Relaxed structures: SnGeS2Se2

In a sheet of SnGeS2Se2, a fraction x of the Se atoms was replaced by Te. Every composition used one cell of 12 atoms with 4 of these sites, and the atoms and the in-plane lattice relaxed.

A sheet of Sn2Ge2S4TeSe3, relaxed in PBEsol (GPAW):
12
Lattice="0 -7.1926 0 6.3312 3.5963 0 0 0 16.0676" pbc="T T F"
Te 6.25 1.798 6.272
Se 6.263 -1.798 6.541
Se 3.195 -3.596 6.571
Se 3.195 0 6.571
Ge 4.227 -1.798 8.078
Ge 4.2 1.798 8.083
Sn 1.073 -3.601 8.186
Sn 1.073 0.005 8.186
S 5.177 -3.59 9.492
S 5.177 -0.006 9.492
S 2.243 -5.394 9.58
S 2.245 -1.798 9.576

A sheet of SnGeS2TeSe, relaxed in PBEsol (GPAW):
12
Lattice="0 -7.1473 0 6.4123 3.5737 0 0 0 16.1014" pbc="T T F"
Te 6.35 -1.787 6.285
Te 6.35 1.787 6.285
Se 3.184 -3.574 6.607
Se 3.184 0 6.607
Ge 4.259 -1.787 8.087
Ge 4.259 1.787 8.087
Sn 1.113 -3.574 8.288
Sn 1.113 0 8.288
S 5.244 -3.574 9.501
S 5.244 0 9.501
S 2.293 -5.36 9.649
S 2.293 -1.787 9.649

A sheet of Sn2Ge2S4Te3Se, unstable to distortion according to a learned potential, relaxed in PBEsol (GPAW):
12
Lattice="0 -7.3192 0 6.3058 3.6596 0 0 0 16.1352" pbc="T T F"
Te 6.296 -1.884 6.303
Te 3.121 0 6.34
Te 6.296 1.884 6.303
Se 3.179 -3.66 6.635
Sn 1.06 -3.66 8.239
Ge 4.182 -1.872 8.162
Ge 4.182 1.872 8.162
Sn 1.067 0 8.416
S 5.174 0 9.529
S 5.129 -3.66 9.6
S 2.227 -5.44 9.675
S 2.227 -1.88 9.675

A sheet of SnGeS2Te2, relaxed in PBEsol (GPAW):
12
Lattice="0 -7.2571 0 6.153 3.6285 0 0 0 16.169" pbc="T T F"
Te 5.925 -1.814 6
Te 5.925 1.814 6
Te 3.458 -3.629 6.273
Te 3.458 0 6.273
Sn 1.037 -3.629 8.222
Sn 1.037 0 8.222
Ge 4.016 -1.814 8.568
Ge 4.016 1.814 8.568
S 1.987 -5.443 9.797
S 5.112 -3.629 9.762
S 1.987 -1.814 9.797
S 5.112 0 9.762
